Relaxed structures from a DFT study of Ru on Y's site in Y2O3 (Ia-3)

They can include metastable forms and reference structures, such as a clean host or a free molecule. Learned potentials proposed many of the starting structures, and made any amorphous part.

A periodic cell (O96RuY63, charge +3, atomic moments summing to 2 μB), relaxed in r2SCAN:
160
Lattice="-10.6087 -10.6087 0 -10.6087 0 -10.6087 0 -10.6087 -10.6087" pbc="T T T"
O -11.922 -11.852 -20.438
O -14.856 -14.403 -19.853
O -17.303 -16.962 -19.726
Y -13.598 -15.898 -18.563
Y -12.897 -10.621 -18.558
Y -15.92 -13.261 -18.225
Y -10.557 -7.95 -18.215
O -17.295 -14.865 -17.401
O -11.653 -12.098 -17.367
O -14.515 -11.642 -17.429
O -9.225 -9.577 -17.398
O -16.96 -19.727 -17.307
O -14.863 -17.402 -17.297
O -19.726 -17.304 -16.96
O -14.425 -14.531 -16.964
O -12.109 -9.233 -17.04
Y -13.262 -18.227 -15.921
Y -15.913 -15.913 -15.912
Y -18.563 -13.601 -15.9
Y -13.265 -12.925 -15.922
Y -10.604 -10.608 -15.907
Y -7.947 -8.299 -15.893
O -14.4 -19.853 -14.857
O -17.398 -17.297 -14.863
O -12.111 -14.547 -14.872
O -9.127 -11.986 -14.876
O -14.416 -9.235 -14.875
O -11.637 -17.434 -14.511
O -16.963 -14.428 -14.531
O -14.87 -12.112 -14.546
O -9.572 -9.12 -14.54
O -11.652 -6.803 -14.542
O -14.527 -16.965 -14.426
O -19.852 -14.856 -14.401
O -9.235 -14.876 -14.417
O -11.99 -11.658 -14.448
O -6.672 -9.565 -14.415
Y -15.898 -18.565 -13.598
Y -10.611 -13.264 -13.604
Y -18.225 -15.921 -13.262
Y -12.925 -15.92 -13.262
Y -3.003 -10.661 -13.269
Y -13.604 -10.612 -13.266
Y -8.302 -10.608 -13.259
Y -12.915 -5.324 -13.272
Y -10.636 -18.568 -12.891
Y -15.916 -13.267 -12.928
Y -5.325 -13.272 -12.916
Y -10.607 -7.958 -12.914
O -9.235 -17.055 -12.11
O -14.543 -14.874 -12.11
O -17.354 -11.656 -12.104
O -6.673 -11.643 -12.095
O -11.988 -9.567 -12.106
O -9.231 -6.341 -12.088
O -11.655 -14.446 -11.991
O -9.565 -12.106 -11.989
O -14.876 -9.129 -11.986
O -4.168 -9.11 -11.982
O -6.34 -6.803 -11.98
O -11.641 -3.821 -11.991
O -11.862 -20.423 -11.912
O -20.404 -11.927 -11.868
O -12.102 -17.361 -11.655
O -6.804 -14.544 -11.652
O -14.444 -11.992 -11.657
O -17.427 -14.517 -11.644
O -3.812 -11.99 -11.635
O -9.111 -9.229 -11.65
O -12.096 -6.676 -11.643
Y -13.268 -3.012 -10.663
Y -7.949 -18.205 -10.553
Y -10.613 -15.908 -10.604
Y -13.264 -13.604 -10.611
Y -18.562 -12.897 -10.637
Y -7.959 -12.914 -10.605
Y -15.907 -10.61 -10.614
Y -10.608 -10.608 -10.608
Y -5.31 -10.607 -10.602
Y -13.258 -8.303 -10.611
Y -2.655 -8.32 -10.58
Y -7.953 -7.613 -10.605
Y -10.604 -5.309 -10.612
Y -5.304 -5.304 -10.608
O -9.121 -14.541 -9.573
O -12.106 -11.988 -9.566
O -17.405 -9.227 -9.581
O -6.772 -9.225 -9.559
O -14.412 -6.673 -9.564
O -3.789 -6.7 -9.572
O -9.114 -3.856 -9.561
O -0.813 -9.29 -9.349
O -9.355 -0.794 -9.304
O -9.576 -17.395 -9.225
O -14.877 -14.414 -9.236
O -17.049 -12.107 -9.234
O -6.341 -12.088 -9.23
O -11.652 -9.111 -9.227
O -9.562 -6.771 -9.225
O -11.986 -14.876 -9.128
O -9.228 -11.65 -9.11
O -14.544 -9.573 -9.121
O -3.862 -9.561 -9.112
O -6.674 -6.343 -9.106
O -11.982 -4.162 -9.106
Y -10.61 -13.258 -8.302
Y -15.892 -7.945 -8.3
Y -5.3 -7.949 -8.288
Y -10.581 -2.65 -8.325
Y -12.915 -10.609 -7.957
Y -7.613 -10.605 -7.95
Y -8.292 -5.297 -7.954
Y -2.992 -5.296 -7.954
Y -8.302 -15.893 -7.944
Y -18.213 -10.555 -7.947
Y -10.605 -7.953 -7.612
Y -5.318 -2.652 -7.618
O -14.544 -11.652 -6.801
O -9.226 -9.559 -6.768
O -1.365 -6.361 -6.816
O -11.982 -6.341 -6.799
O -6.69 -4.252 -6.79
O -9.565 -14.414 -6.674
O -11.645 -12.097 -6.676
O -6.347 -9.105 -6.67
O -4.254 -6.789 -6.685
O -9.579 -3.783 -6.705
O -3.818 -3.92 -6.353
O -6.817 -1.363 -6.36
O -6.8 -11.982 -6.341
O -12.089 -9.231 -6.34
O -9.105 -6.669 -6.343
Y -13.269 -12.918 -5.323
Y -10.613 -10.608 -5.309
Y -5.304 -10.608 -5.304
Y -7.952 -8.292 -5.295
Y -2.653 -7.616 -5.316
Y -10.608 -5.304 -5.304
Y -5.303 -5.304 -5.304
Y 0 -5.304 -5.304
Y -7.955 -2.99 -5.295
Y -5.304 0 -5.304
O -6.792 -6.686 -4.252
O -1.491 -3.913 -4.256
O -9.108 -11.984 -4.176
O -6.354 -3.815 -3.919
O -4.257 -1.49 -3.909
O -11.992 -11.64 -3.818
O -6.702 -9.575 -3.787
O -9.564 -9.119 -3.849
O -3.922 -6.352 -3.815
Y -10.66 -13.267 -3.001
Y -5.296 -7.956 -2.991
Y -8.32 -10.597 -2.658
Y -7.619 -5.319 -2.653
O -3.914 -4.255 -1.49
O -6.361 -6.814 -1.363
O -9.295 -9.366 -0.778
Y -5.304 -5.304 0.001
Ru 0 0 0

A periodic cell (O96RuY63, charge -3, atomic moments summing to 2 μB), relaxed in r2SCAN:
160
Lattice="-10.6087 -10.6087 0 -10.6087 0 -10.6087 0 -10.6087 -10.6087" pbc="T T T"
Ru -20.618 -20.585 -20.608
O -12.339 -12.151 -19.954
O -14.896 -14.446 -19.835
O -17.284 -16.946 -19.682
Y -13.601 -15.91 -18.566
Y -12.902 -10.598 -18.59
Y -10.495 -8.052 -18.299
Y -15.88 -13.247 -18.216
O -17.262 -14.845 -17.385
O -14.527 -11.634 -17.379
O -16.947 -19.682 -17.284
O -14.846 -17.384 -17.263
O -11.616 -12.099 -17.225
O -9.173 -9.586 -17.245
O -19.683 -17.282 -16.945
O -14.395 -14.52 -16.946
O -12.054 -9.233 -16.924
Y -13.247 -18.215 -15.88
Y -15.895 -15.895 -15.896
Y -10.603 -15.904 -15.907
Y -18.565 -13.601 -15.912
Y -13.24 -12.894 -15.905
Y -15.906 -10.602 -15.905
Y -10.594 -10.598 -15.888
Y -5.335 -10.609 -15.94
Y -7.947 -8.289 -15.886
O -14.447 -19.834 -14.896
O -12.094 -14.522 -14.86
O -14.412 -9.228 -14.874
O -17.384 -17.262 -14.847
O -9.098 -11.992 -14.831
O -11.633 -17.38 -14.526
O -16.945 -14.395 -14.521
O -14.859 -12.093 -14.523
O -9.549 -9.106 -14.479
O -11.648 -6.809 -14.536
O -14.519 -16.945 -14.396
O -19.835 -14.895 -14.447
O -9.229 -14.873 -14.412
O -11.977 -11.651 -14.379
O -6.682 -9.562 -14.408
Y -15.911 -18.565 -13.602
Y -10.597 -13.257 -13.595
Y -13.595 -10.596 -13.258
Y -3.005 -10.602 -13.272
Y -12.928 -5.311 -13.275
Y -18.216 -15.879 -13.248
Y -12.893 -15.905 -13.24
Y -8.293 -10.603 -13.246
Y -10.597 -18.593 -12.9
Y -5.314 -13.274 -12.927
Y -15.904 -13.241 -12.895
Y -10.601 -7.948 -12.908
O -12.153 -19.954 -12.336
O -19.952 -12.338 -12.157
O -9.234 -16.927 -12.052
O -14.522 -14.86 -12.094
O -6.686 -11.662 -12.1
O -17.223 -11.616 -12.102
O -11.97 -9.561 -12.094
O -9.217 -6.348 -12.108
O -11.651 -14.379 -11.978
O -9.563 -12.092 -11.97
O -14.832 -9.097 -11.993
O -4.347 -9.143 -11.991
O -6.347 -6.784 -11.984
O -11.677 -3.826 -12.01
O -14.379 -11.977 -11.652
O -3.828 -12.009 -11.676
O -12.1 -6.685 -11.663
O -12.101 -17.224 -11.616
O -17.379 -14.527 -11.635
O -6.811 -14.536 -11.647
O -9.107 -9.225 -11.63
Y -2.629 -8.319 -10.665
Y -15.905 -15.905 -10.604
Y -10.6 -15.888 -10.593
Y -13.258 -13.595 -10.597
Y -18.591 -12.9 -10.601
Y -7.95 -12.907 -10.601
Y -15.889 -10.593 -10.601
Y -10.6 -10.598 -10.6
Y -5.29 -10.624 -10.607
Y -13.247 -8.292 -10.605
Y -7.948 -7.603 -10.604
Y -10.607 -5.288 -10.625
Y -13.272 -3.003 -10.602
Y -8.057 -18.301 -10.494
O -12.094 -11.969 -9.563
O -17.246 -9.173 -9.585
O -6.808 -9.234 -9.567
O -14.408 -6.681 -9.563
O -3.823 -6.682 -9.581
O -9.121 -3.956 -9.577
O -9.107 -14.477 -9.549
O -9.587 -17.239 -9.169
O -14.875 -14.411 -9.23
O -16.926 -12.053 -9.235
O -6.349 -12.107 -9.217
O -11.63 -9.106 -9.226
O -1.188 -9.004 -9.19
O -9.567 -6.805 -9.235
O -11.993 -14.83 -9.098
O -9.226 -11.629 -9.107
O -3.959 -9.576 -9.12
O -14.479 -9.548 -9.107
O -6.687 -6.343 -9.114
O -11.99 -4.344 -9.144
O -9.193 -1.179 -9.015
Y -10.605 -13.245 -8.293
Y -5.296 -7.96 -8.319
Y -15.887 -7.946 -8.29
Y -10.663 -2.623 -8.323
Y -18.302 -10.495 -8.056
Y -8.319 -5.293 -7.962
Y -2.986 -5.322 -7.965
Y -8.29 -15.885 -7.947
Y -12.909 -10.6 -7.95
Y -7.604 -10.603 -7.948
Y -10.604 -7.947 -7.605
Y -5.334 -2.622 -7.624
O -14.537 -11.646 -6.811
O -9.235 -9.565 -6.808
O -11.984 -6.346 -6.784
O -1.374 -6.349 -6.81
O -6.694 -4.259 -6.808
O -9.563 -14.407 -6.682
O -11.664 -12.099 -6.686
O -6.345 -9.113 -6.687
O -4.261 -6.808 -6.693
O -9.581 -3.82 -6.684
O -3.83 -3.934 -6.36
O -6.812 -1.372 -6.352
O -6.784 -11.983 -6.347
O -12.108 -9.216 -6.35
O -9.114 -6.685 -6.345
Y -10.61 -15.939 -5.334
Y -13.276 -12.927 -5.313
Y -10.625 -10.606 -5.291
Y -7.962 -8.318 -5.295
Y -2.624 -7.622 -5.333
Y -5.316 -5.315 -5.316
Y -7.965 -2.984 -5.323
O -9.145 -11.991 -4.35
O -6.809 -6.692 -4.26
O -1.517 -3.959 -4.295
O -9.577 -9.12 -3.959
O -4.295 -1.516 -3.96
O -6.36 -3.829 -3.934
O -12.011 -11.675 -3.828
O -6.682 -9.58 -3.824
O -3.935 -6.359 -3.829
Y -10.603 -13.271 -3.005
Y -5.324 -7.964 -2.985
Y -8.317 -10.667 -2.632
Y -7.624 -5.333 -2.622
O -3.96 -4.294 -1.516
O -6.351 -6.809 -1.373
O -8.998 -9.198 -1.187
Y -5.332 -5.334 -0.001

A periodic cell (O96RuY63, charge -2, atomic moments summing to 2.9 μB), relaxed in r2SCAN:
160
Lattice="-10.6087 -10.6087 0 -10.6087 0 -10.6087 0 -10.6087 -10.6087" pbc="T T T"
Ru -20.74 -20.66 -20.703
O -12.316 -12.128 -19.966
O -14.892 -14.444 -19.837
O -17.29 -16.956 -19.701
Y -13.604 -15.911 -18.567
Y -12.918 -10.607 -18.582
Y -15.889 -13.252 -18.219
Y -10.545 -8.009 -18.239
O -17.274 -14.859 -17.398
O -14.53 -11.638 -17.385
O -16.947 -19.704 -17.278
O -14.86 -17.396 -17.274
O -9.19 -9.576 -17.3
O -11.616 -12.094 -17.238
O -19.703 -17.29 -16.948
O -14.404 -14.524 -16.949
O -12.065 -9.226 -16.935
Y -13.252 -18.217 -15.89
Y -15.902 -15.9 -15.903
Y -10.61 -15.9 -15.918
Y -18.567 -13.605 -15.915
Y -13.244 -12.899 -15.91
Y -15.913 -10.607 -15.907
Y -10.6 -10.602 -15.891
Y -5.314 -10.612 -15.916
Y -7.948 -8.293 -15.887
O -14.437 -19.837 -14.885
O -17.394 -17.271 -14.857
O -12.096 -14.521 -14.864
O -14.418 -9.229 -14.87
O -9.101 -11.988 -14.843
O -11.64 -17.381 -14.535
O -16.949 -14.403 -14.528
O -14.86 -12.097 -14.526
O -9.553 -9.106 -14.496
O -11.653 -6.806 -14.536
O -14.525 -16.947 -14.406
O -19.838 -14.888 -14.44
O -9.231 -14.871 -14.419
O -11.981 -11.647 -14.389
O -6.682 -9.562 -14.409
Y -15.911 -18.563 -13.603
Y -10.601 -13.257 -13.598
Y -18.219 -15.887 -13.253
Y -13.603 -10.601 -13.255
Y -2.988 -10.602 -13.259
Y -12.928 -5.307 -13.267
Y -12.901 -15.904 -13.249
Y -8.295 -10.604 -13.246
Y -10.606 -18.587 -12.92
Y -5.309 -13.27 -12.924
Y -15.906 -13.246 -12.904
Y -10.607 -7.949 -12.909
O -12.121 -19.977 -12.289
O -9.232 -16.931 -12.067
O -14.525 -14.861 -12.097
O -19.982 -12.291 -12.128
O -6.687 -11.662 -12.1
O -17.236 -11.622 -12.103
O -11.98 -9.562 -12.094
O -9.223 -6.346 -12.108
O -11.648 -14.39 -11.979
O -9.564 -12.095 -11.975
O -14.853 -9.103 -11.986
O -4.333 -9.136 -11.99
O -6.348 -6.786 -11.987
O -11.674 -3.821 -12.002
O -6.809 -14.539 -11.65
O -3.825 -12.003 -11.67
O -12.104 -6.684 -11.657
O -12.104 -17.233 -11.628
O -17.384 -14.53 -11.644
O -14.396 -11.979 -11.645
O -9.113 -9.225 -11.635
Y -2.645 -8.31 -10.67
Y -8.014 -18.262 -10.553
Y -15.908 -15.908 -10.607
Y -10.606 -15.902 -10.599
Y -13.259 -13.6 -10.601
Y -18.582 -12.906 -10.621
Y -7.953 -12.914 -10.603
Y -15.906 -10.601 -10.6
Y -10.605 -10.603 -10.601
Y -5.293 -10.621 -10.607
Y -13.256 -8.294 -10.605
Y -7.952 -7.604 -10.606
Y -10.61 -5.287 -10.621
Y -13.268 -2.994 -10.599
O -9.11 -14.506 -9.553
O -12.098 -11.977 -9.563
O -17.34 -9.211 -9.559
O -6.806 -9.233 -9.568
O -14.418 -6.684 -9.562
O -3.821 -6.681 -9.579
O -9.123 -3.932 -9.574
O -9.579 -17.322 -9.195
O -14.871 -14.417 -9.227
O -16.935 -12.072 -9.221
O -6.349 -12.109 -9.222
O -11.644 -9.11 -9.227
O -1.144 -9.015 -9.214
O -9.569 -6.798 -9.236
O -11.991 -14.847 -9.102
O -9.228 -11.642 -9.11
O -14.511 -9.553 -9.108
O -3.946 -9.568 -9.123
O -6.688 -6.341 -9.115
O -11.985 -4.324 -9.132
O -9.192 -1.101 -9.076
Y -10.607 -13.253 -8.295
Y -15.903 -7.951 -8.292
Y -5.299 -7.96 -8.316
Y -10.655 -2.614 -8.335
Y -8.296 -15.9 -7.952
Y -18.244 -10.562 -7.975
Y -12.917 -10.605 -7.952
Y -7.607 -10.606 -7.952
Y -8.319 -5.289 -7.965
Y -2.989 -5.321 -7.964
Y -10.609 -7.948 -7.61
Y -5.319 -2.642 -7.617
O -14.54 -11.651 -6.803
O -9.236 -9.563 -6.813
O -1.369 -6.359 -6.808
O -11.99 -6.347 -6.789
O -6.693 -4.26 -6.802
O -9.565 -14.418 -6.684
O -11.665 -12.103 -6.689
O -6.346 -9.115 -6.687
O -4.261 -6.805 -6.69
O -9.58 -3.805 -6.691
O -12.112 -9.222 -6.353
O -3.822 -3.936 -6.356
O -6.787 -11.989 -6.349
O -9.117 -6.679 -6.349
O -6.808 -1.371 -6.349
Y -13.269 -12.926 -5.307
Y -10.623 -10.609 -5.3
Y -7.965 -8.313 -5.301
Y -2.64 -7.619 -5.318
Y -5.313 -5.312 -5.309
Y -0.004 -5.316 -5.317
Y -7.967 -2.991 -5.316
O -9.141 -11.992 -4.34
O -6.808 -6.691 -4.261
O -1.513 -3.952 -4.284
O -9.579 -9.12 -3.961
O -6.359 -3.823 -3.932
O -4.283 -1.512 -3.948
O -12.003 -11.669 -3.826
O -6.686 -9.577 -3.824
O -3.937 -6.359 -3.821
Y -10.602 -13.26 -2.993
Y -5.325 -7.966 -2.989
Y -8.323 -10.659 -2.643
Y -7.623 -5.322 -2.636
O -3.955 -4.287 -1.51
O -6.359 -6.812 -1.369
O -9.007 -9.19 -1.175
Y -5.321 -5.322 -0.002

A periodic cell (O96RuY63, atomic moments summing to 1 μB), relaxed in r2SCAN:
160
Lattice="-10.6087 -10.6087 0 -10.6087 0 -10.6087 0 -10.6087 -10.6087" pbc="T T T"
O -12.009 -11.916 -20.289
O -14.857 -14.403 -19.849
O -17.296 -16.961 -19.725
Y -13.598 -15.897 -18.569
Y -12.868 -10.61 -18.604
Y -15.909 -13.255 -18.224
Y -10.593 -7.975 -18.243
O -17.29 -14.864 -17.404
O -14.522 -11.646 -17.421
O -9.225 -9.567 -17.393
O -16.958 -19.725 -17.299
O -14.863 -17.401 -17.294
O -11.642 -12.1 -17.327
O -19.72 -17.293 -16.955
O -14.42 -14.531 -16.96
O -12.098 -9.233 -16.976
Y -13.257 -18.222 -15.912
Y -15.912 -15.913 -15.915
Y -18.568 -13.601 -15.904
Y -13.258 -12.911 -15.93
Y -10.607 -10.608 -15.917
Y -7.951 -8.298 -15.91
O -14.402 -19.849 -14.858
O -17.398 -17.293 -14.866
O -12.107 -14.538 -14.873
O -9.118 -11.987 -14.868
O -14.421 -9.232 -14.87
O -11.646 -17.426 -14.52
O -16.957 -14.421 -14.535
O -14.867 -12.107 -14.541
O -9.565 -9.116 -14.533
O -11.653 -6.801 -14.537
O -14.531 -16.959 -14.423
O -19.845 -14.861 -14.408
O -9.233 -14.873 -14.417
O -11.989 -11.652 -14.431
O -6.677 -9.565 -14.416
Y -15.898 -18.569 -13.599
Y -10.612 -13.263 -13.61
Y -18.22 -15.911 -13.26
Y -12.912 -15.926 -13.261
Y -13.608 -10.612 -13.264
Y -8.302 -10.609 -13.26
Y -12.919 -5.307 -13.266
Y -2.974 -10.632 -13.239
Y -10.631 -18.611 -12.863
Y -15.919 -13.261 -12.916
Y -5.311 -13.266 -12.916
Y -10.607 -7.956 -12.915
O -9.235 -17.004 -12.1
O -14.535 -14.873 -12.106
O -6.686 -11.652 -12.1
O -17.304 -11.643 -12.108
O -11.987 -9.568 -12.104
O -9.23 -6.344 -12.098
O -11.931 -20.285 -11.997
O -11.649 -14.432 -11.99
O -20.228 -12.059 -11.963
O -9.57 -12.103 -11.988
O -14.868 -9.118 -11.986
O -4.226 -9.122 -11.985
O -6.345 -6.801 -11.985
O -11.657 -3.825 -11.992
O -17.416 -14.525 -11.653
O -6.804 -14.541 -11.652
O -14.424 -11.991 -11.652
O -12.105 -17.321 -11.647
O -3.827 -11.991 -11.65
O -9.114 -9.229 -11.648
O -12.098 -6.682 -11.649
Y -7.977 -18.246 -10.585
Y -10.61 -15.921 -10.608
Y -13.261 -13.611 -10.611
Y -18.599 -12.873 -10.636
Y -7.959 -12.916 -10.607
Y -15.913 -10.611 -10.609
Y -10.609 -10.608 -10.608
Y -5.304 -10.606 -10.608
Y -13.259 -8.301 -10.609
Y -2.619 -8.344 -10.581
Y -7.957 -7.606 -10.606
Y -10.608 -5.296 -10.609
Y -5.304 -5.304 -10.608
Y -13.241 -2.97 -10.632
O -9.119 -14.535 -9.567
O -12.104 -11.988 -9.568
O -17.391 -9.226 -9.567
O -6.794 -9.226 -9.564
O -14.414 -6.675 -9.565
O -3.801 -6.692 -9.563
O -9.112 -3.895 -9.569
O -0.987 -9.159 -9.254
O -9.561 -17.391 -9.225
O -14.873 -14.416 -9.232
O -16.991 -12.095 -9.231
O -6.35 -12.098 -9.231
O -11.648 -9.114 -9.229
O -9.568 -6.785 -9.227
O -9.287 -0.93 -9.22
O -11.987 -14.872 -9.118
O -9.23 -11.649 -9.113
O -14.532 -9.565 -9.117
O -3.913 -9.574 -9.109
O -6.683 -6.343 -9.111
O -11.983 -4.213 -9.117
Y -10.587 -2.606 -8.354
Y -10.61 -13.261 -8.302
Y -15.907 -7.951 -8.3
Y -5.299 -7.956 -8.3
Y -8.299 -15.91 -7.951
Y -18.244 -10.585 -7.978
Y -12.915 -10.608 -7.957
Y -7.609 -10.605 -7.953
Y -8.306 -5.291 -7.956
Y -2.997 -5.306 -7.957
Y -10.605 -7.954 -7.607
Y -5.319 -2.648 -7.617
O -14.541 -11.652 -6.801
O -9.229 -9.564 -6.785
O -1.372 -6.356 -6.809
O -11.985 -6.343 -6.8
O -6.687 -4.258 -6.794
O -9.565 -14.416 -6.68
O -11.653 -12.101 -6.683
O -6.35 -9.11 -6.676
O -4.261 -6.796 -6.682
O -9.572 -3.791 -6.697
O -3.819 -3.924 -6.351
O -6.816 -1.368 -6.359
O -6.797 -11.985 -6.346
O -12.1 -9.23 -6.348
O -9.111 -6.679 -6.344
Y -13.267 -12.919 -5.306
Y -10.611 -10.609 -5.3
Y -5.304 -10.608 -5.304
Y -7.96 -8.306 -5.286
Y -2.65 -7.616 -5.312
Y -10.609 -5.304 -5.304
Y -5.306 -5.304 -5.302
Y 0 -5.304 -5.304
Y -7.961 -2.995 -5.305
Y -5.304 0 -5.304
O -6.798 -6.686 -4.256
O -1.497 -3.924 -4.262
O -9.119 -11.984 -4.241
O -9.575 -9.117 -3.889
O -6.355 -3.816 -3.923
O -4.259 -1.492 -3.918
O -11.993 -11.65 -3.823
O -6.696 -9.57 -3.795
O -3.928 -6.353 -3.812
Y -10.624 -13.242 -2.974
Y -5.308 -7.962 -2.993
Y -8.35 -10.607 -2.612
Y -7.62 -5.32 -2.647
O -3.921 -4.256 -1.492
O -6.361 -6.814 -1.367
O -9.21 -9.301 -0.926
Y -5.304 -5.304 0
Ru 0 0 0

A periodic cell (O96RuY63, charge +2, atomic moments summing to 2.9 μB), relaxed in r2SCAN:
160
Lattice="-10.6087 -10.6087 0 -10.6087 0 -10.6087 0 -10.6087 -10.6087" pbc="T T T"
O -11.93 -11.872 -20.397
O -14.856 -14.401 -19.853
O -17.307 -16.964 -19.73
Y -13.605 -15.9 -18.563
Y -12.891 -10.632 -18.57
Y -15.921 -13.262 -18.225
Y -10.56 -7.953 -18.219
O -17.297 -14.865 -17.403
O -11.654 -12.103 -17.355
O -14.517 -11.644 -17.43
O -9.228 -9.576 -17.399
O -16.964 -19.73 -17.307
O -14.865 -17.404 -17.296
O -19.73 -17.307 -16.964
O -14.428 -14.531 -16.961
O -12.109 -9.232 -17.042
Y -13.262 -18.225 -15.92
Y -15.917 -15.917 -15.917
Y -18.563 -13.604 -15.9
Y -13.266 -12.924 -15.92
Y -10.608 -10.612 -15.907
Y -7.948 -8.301 -15.897
O -14.401 -19.853 -14.856
O -17.403 -17.298 -14.864
O -12.112 -14.545 -14.873
O -9.127 -11.986 -14.877
O -14.415 -9.234 -14.877
O -11.644 -17.431 -14.516
O -16.962 -14.428 -14.53
O -14.874 -12.112 -14.544
O -9.573 -9.12 -14.541
O -11.652 -6.802 -14.543
O -14.531 -16.963 -14.428
O -19.853 -14.856 -14.4
O -9.234 -14.878 -14.415
O -11.993 -11.656 -14.444
O -6.674 -9.565 -14.415
Y -15.898 -18.564 -13.603
Y -10.611 -13.265 -13.608
Y -18.225 -15.921 -13.261
Y -12.924 -15.921 -13.265
Y -2.999 -10.657 -13.264
Y -13.609 -10.612 -13.265
Y -8.304 -10.61 -13.258
Y -12.917 -5.32 -13.27
Y -10.632 -18.57 -12.89
Y -15.921 -13.265 -12.924
Y -5.321 -13.27 -12.916
Y -10.608 -7.959 -12.914
O -9.233 -17.042 -12.109
O -14.545 -14.873 -12.112
O -17.356 -11.655 -12.103
O -6.676 -11.643 -12.097
O -11.99 -9.568 -12.105
O -9.232 -6.341 -12.09
O -11.656 -14.444 -11.993
O -9.568 -12.105 -11.99
O -14.877 -9.128 -11.985
O -4.173 -9.107 -11.983
O -6.339 -6.803 -11.983
O -11.641 -3.819 -11.989
O -11.872 -20.397 -11.93
O -20.398 -11.93 -11.871
O -12.103 -17.355 -11.655
O -6.802 -14.542 -11.652
O -14.445 -11.993 -11.655
O -17.43 -14.517 -11.644
O -3.818 -11.989 -11.642
O -9.112 -9.227 -11.65
O -12.097 -6.676 -11.644
Y -13.264 -2.999 -10.657
Y -7.953 -18.219 -10.56
Y -10.613 -15.907 -10.608
Y -13.265 -13.608 -10.611
Y -18.571 -12.89 -10.632
Y -7.959 -12.913 -10.607
Y -15.909 -10.608 -10.612
Y -10.609 -10.609 -10.609
Y -5.309 -10.609 -10.606
Y -13.259 -8.304 -10.61
Y -2.647 -8.327 -10.586
Y -7.952 -7.609 -10.606
Y -10.605 -5.311 -10.61
Y -5.305 -5.304 -10.609
O -9.121 -14.541 -9.574
O -12.106 -11.99 -9.567
O -17.4 -9.228 -9.576
O -6.773 -9.224 -9.562
O -14.416 -6.675 -9.565
O -3.788 -6.7 -9.574
O -9.115 -3.862 -9.563
O -0.82 -9.287 -9.346
O -9.346 -0.82 -9.288
O -9.577 -17.399 -9.228
O -14.879 -14.415 -9.234
O -17.045 -12.11 -9.234
O -6.341 -12.089 -9.232
O -11.65 -9.112 -9.227
O -9.562 -6.774 -9.224
O -11.986 -14.876 -9.128
O -9.228 -11.65 -9.112
O -14.542 -9.574 -9.12
O -3.862 -9.563 -9.114
O -6.673 -6.344 -9.106
O -11.985 -4.175 -9.108
Y -10.609 -13.258 -8.304
Y -5.297 -7.952 -8.293
Y -15.897 -7.947 -8.301
Y -10.586 -2.647 -8.327
Y -18.219 -10.56 -7.953
Y -12.914 -10.607 -7.959
Y -7.609 -10.606 -7.952
Y -8.293 -5.296 -7.952
Y -2.993 -5.297 -7.956
Y -8.301 -15.897 -7.947
Y -10.607 -7.952 -7.609
Y -5.32 -2.654 -7.614
O -14.543 -11.653 -6.802
O -9.225 -9.562 -6.774
O -1.365 -6.361 -6.817
O -11.984 -6.339 -6.802
O -6.687 -4.255 -6.789
O -9.566 -14.416 -6.675
O -11.645 -12.097 -6.676
O -6.344 -9.105 -6.673
O -4.256 -6.789 -6.687
O -9.574 -3.787 -6.701
O -3.815 -3.919 -6.353
O -6.817 -1.364 -6.361
O -6.802 -11.983 -6.34
O -12.09 -9.232 -6.34
O -9.106 -6.672 -6.344
Y -13.27 -12.916 -5.32
Y -10.61 -10.605 -5.311
Y -5.304 -10.608 -5.304
Y -7.952 -8.293 -5.297
Y -2.655 -7.613 -5.318
Y -10.609 -5.304 -5.304
Y -5.301 -5.3 -5.301
Y 0 -5.304 -5.304
Y -7.956 -2.992 -5.297
Y -5.305 0 -5.304
O -6.79 -6.686 -4.256
O -1.487 -3.91 -4.254
O -9.109 -11.985 -4.175
O -9.563 -9.115 -3.862
O -6.353 -3.814 -3.921
O -4.254 -1.487 -3.911
O -11.99 -11.641 -3.818
O -6.701 -9.573 -3.788
O -3.921 -6.352 -3.814
Y -10.658 -13.264 -2.998
Y -5.297 -7.956 -2.992
Y -7.613 -5.318 -2.654
Y -8.327 -10.585 -2.647
O -3.911 -4.253 -1.487
O -6.362 -6.816 -1.365
O -9.288 -9.346 -0.82
Y -5.305 -5.304 0
Ru 0 0 0.001
